Computed properties of Hf4S4TeSe3 (Cm)

Hf4S4TeSe3 was modelled from HfSSe (P21/m; itself made from HfSe2 by substitution) by replacing 25% of the Se by Te in an ordered pattern.

VASP relaxed the cell in PBE+D3(BJ), with PBE PAW potentials (S, Se, Te, Hf_pv), a 450 eV cutoff, Gaussian smearing of 0.1 eV.

Computing times, on virtual CPUs of a shared server
Method | k-points | One run
PBE+D3(BJ) (VASP) | 6×6×6 | 3.9 min on 4 CPUs
One run is the wall time to compute the 12-atom cell from scratch, at fixed geometry with those k-points, plus any analysis of its bands, orbitals and charges, which differs between methods.

Spin-orbit coupling is left out of the properties listed below, though the crystal holds Te. The formation energy's elemental references include the S8 molecule.

The crystal is monoclinic, Cm (No. 8), with a = 12.282 Å, b = 7.358 Å, c = 8.735 Å, β = 133.3°. Its sites are S 4b (0.3048, 0.249, 0.089), 2a (0.9496, 0, 0.911), 2a (0.4480, 0, 0.910); Te 2a (0.0208, 0, 0.591); Se 2a (0.5414, 0, 0.589), 4b (0.2111, 0.248, 0.411); Hf 4b (0.2577, 0.252, 0.757), 2a (0.9957, 0, 0.240), 2a (0.4973, 0, 0.245).

Band gap (eV): PBE+D3(BJ) gives 0.25
Formation energy (eV/atom): PBE+D3(BJ) gives −1.442
Volume per atom (Å³): PBE+D3(BJ) gives 23.95

The PBE+D3(BJ) gap is so narrow that the bands may be crossed or inverted.

Its PBE+D3(BJ) energy of mixing from HfSSe and HfSTe in the P21/m structure is +5 meV/atom.